Relaxed structures: ThGaSi

Films of ThGaSi with (100) faces were cut to different thicknesses. Each has the bulk's composition, and bare surfaces. Indices refer to the conventional cell of the ordered crystal (I-4m2). The in-plane lattice was held at the bulk's, and all atoms relaxed.

ThGaSi (I-4m2), relaxed in r2SCAN+D3(BJ)-ATM:
{"group": "I-4m2", "cell": {"a": 4.214, "c": 14.302}, "sites": [["Ga", "4f", 0, 0.5, 0.1649], ["Si", "4e", 0, 0, 0.0823], ["Th", "2b", 0, 0, 0.5], ["Th", "2d", 0, 0.5, 0.75]]}

The (100) surface of ThGaSi (I-4m2), 4.2 Å film, relaxed in r2SCAN:
12
Lattice="4.2295 0 0 0 14.3436 0 0 0 15.0773" pbc="T T F"
Ga 0 12.039 6.091
Si 2.115 5.905 6.561
Th 2.115 14.183 6.606
Ga 0 9.554 6.718
Th 0 3.824 6.784
Si 2.115 8.283 6.871
Si 0 1.111 8.206
Th 2.115 10.996 8.294
Ga 2.115 2.382 8.359
Th 0 7.011 8.471
Si 0 13.077 8.516
Ga 2.115 4.868 8.986

The (100) surface of ThGaSi (I-4m2), 4.2 Å film, relaxed in PBEsol:
12
Lattice="4.1545 0 0 0 14.4556 0 0 0 15.0773" pbc="T T F"
Ga 0 12.163 6.069
Si 2.077 5.923 6.563
Ga 0 9.629 6.655
Th 2.077 14.319 6.656
Th 0 3.838 6.836
Si 2.077 8.337 6.817
Th 2.077 11.066 8.242
Si 0 1.11 8.26
Ga 2.077 2.401 8.422
Th 0 7.091 8.421
Si 0 13.15 8.514
Ga 2.077 4.935 9.008

The (100) surface of ThGaSi (I-4m2), 4.2 Å film, relaxed in r2SCAN+D3(BJ)-ATM:
12
Lattice="4.2141 0 0 0 14.301 0 0 0 15.0773" pbc="T T F"
Ga 0 12.013 6.084
Si 2.107 5.88 6.558
Th 2.107 14.155 6.617
Ga 0 9.528 6.683
Th 0 3.797 6.792
Si 2.107 8.256 6.835
Si 0 1.106 8.243
Th 2.107 10.948 8.285
Ga 2.107 2.377 8.394
Th 0 7.004 8.46
Si 0 13.031 8.52
Ga 2.107 4.862 8.993

The (100) surface of ThGaSi (I-4m2), 6.2 Å film, relaxed in r2SCAN:
18
Lattice="4.2295 0 0 0 14.3436 0 0 0 17.1546" pbc="T T F"
Ga 0 12.045 6.252
Si 2.115 5.929 6.369
Si 2.115 8.287 6.508
Ga 0 9.537 6.529
Th 0 3.729 6.684
Th 2.115 14.263 6.726
Si 0 1.16 8.577
Ga 2.115 2.441 8.577
Ga 2.115 4.897 8.577
Th 0 7.148 8.577
Th 2.115 10.756 8.577
Si 0 13.043 8.577
Th 2.115 14.263 10.429
Th 0 3.729 10.471
Si 2.115 8.287 10.646
Ga 0 9.537 10.626
Si 2.115 5.929 10.785
Ga 0 12.045 10.903

The (100) surface of ThGaSi (I-4m2), 6.2 Å film, relaxed in PBEsol:
18
Lattice="4.1545 0 0 0 14.4556 0 0 0 17.1546" pbc="T T F"
Ga 0 12.144 6.25
Si 2.077 5.97 6.38
Si 2.077 8.339 6.582
Ga 0 9.617 6.588
Th 0 3.754 6.689
Th 2.077 14.389 6.743
Si 0 1.164 8.577
Ga 2.077 2.474 8.577
Ga 2.077 4.932 8.577
Th 0 7.191 8.577
Th 2.077 10.839 8.577
Si 0 13.146 8.577
Th 2.077 14.389 10.412
Th 0 3.754 10.466
Si 2.077 8.339 10.573
Ga 0 9.617 10.567
Si 2.077 5.97 10.774
Ga 0 12.144 10.904

The (100) surface of ThGaSi (I-4m2), 6.2 Å film, relaxed in r2SCAN+D3(BJ)-ATM:
18
Lattice="4.2141 0 0 0 14.301 0 0 0 17.1546" pbc="T T F"
Ga 0 12.011 6.256
Si 2.107 5.908 6.372
Si 2.107 8.263 6.514
Ga 0 9.51 6.533
Th 0 3.707 6.677
Th 2.107 14.229 6.717
Si 0 1.159 8.577
Ga 2.107 2.432 8.577
Ga 2.107 4.877 8.577
Th 0 7.124 8.577
Th 2.107 10.727 8.577
Si 0 13.011 8.577
Th 2.107 14.229 10.438
Th 0 3.707 10.478
Si 2.107 8.263 10.641
Ga 0 9.51 10.622
Si 2.107 5.908 10.782
Ga 0 12.011 10.899

The (100) surface of ThGaSi (I-4m2), 8.3 Å film, relaxed in r2SCAN:
24
Lattice="4.2295 0 0 0 14.3436 0 0 0 19.2319" pbc="T T F"
Ga 0 12.044 6.156
Si 2.115 5.907 6.437
Ga 0 9.517 6.403
Si 2.115 8.261 6.479
Th 0 3.72 6.711
Th 2.115 14.32 6.657
Si 0 13.125 8.442
Th 2.115 10.739 8.493
Si 0 1.181 8.583
Ga 2.115 2.41 8.604
Th 0 7.161 8.606
Ga 2.115 4.848 8.668
Si 2.115 8.353 10.649
Ga 0 9.582 10.628
Ga 0 12.02 10.564
Th 2.115 14.333 10.626
Th 0 3.567 10.738
Si 2.115 5.954 10.79
Th 2.115 10.892 12.521
Th 0 7.149 12.575
Si 0 1.089 12.752
Ga 2.115 2.345 12.829
Si 0 13.078 12.795
Ga 2.115 4.872 13.076

The (100) surface of ThGaSi (I-4m2), 8.3 Å film, relaxed in PBEsol:
24
Lattice="4.1545 0 0 0 14.4556 0 0 0 19.2319" pbc="T T F"
Ga 0 12.154 6.159
Si 2.077 5.939 6.462
Ga 0 9.596 6.459
Si 2.077 8.308 6.564
Th 2.077 0.004 6.697
Th 0 3.728 6.75
Si 0 13.226 8.443
Th 2.077 10.837 8.486
Si 0 1.18 8.612
Th 0 7.209 8.617
Ga 2.077 2.44 8.655
Ga 2.077 4.886 8.678
Si 2.077 8.407 10.62
Ga 0 9.668 10.577
Ga 0 12.114 10.554
Th 2.077 14.437 10.615
Th 0 3.609 10.746
Si 2.077 5.998 10.789
Th 0 7.231 12.535
Th 2.077 10.956 12.482
Si 0 1.08 12.668
Ga 2.077 2.368 12.773
Si 0 13.167 12.77
Ga 2.077 4.926 13.073

The (100) surface of ThGaSi (I-4m2), 8.3 Å film, relaxed in r2SCAN+D3(BJ)-ATM:
24
Lattice="4.2141 0 0 0 14.301 0 0 0 19.2319" pbc="T T F"
Ga 0 12.01 6.16
Si 2.107 5.886 6.439
Ga 0 9.49 6.408
Si 2.107 8.237 6.485
Th 0 3.699 6.713
Th 2.107 14.287 6.657
Si 0 13.086 8.444
Th 2.107 10.711 8.492
Si 0 1.177 8.59
Ga 2.107 2.403 8.617
Th 0 7.138 8.605
Ga 2.107 4.833 8.668
Si 2.107 8.327 10.641
Ga 0 9.553 10.615
Ga 0 11.984 10.564
Th 2.107 14.288 10.627
Th 0 3.56 10.739
Si 2.107 5.936 10.788
Th 2.107 10.849 12.519
Th 0 7.136 12.574
Si 0 1.086 12.746
Ga 2.107 2.34 12.824
Si 0 13.037 12.793
Ga 2.107 4.86 13.072
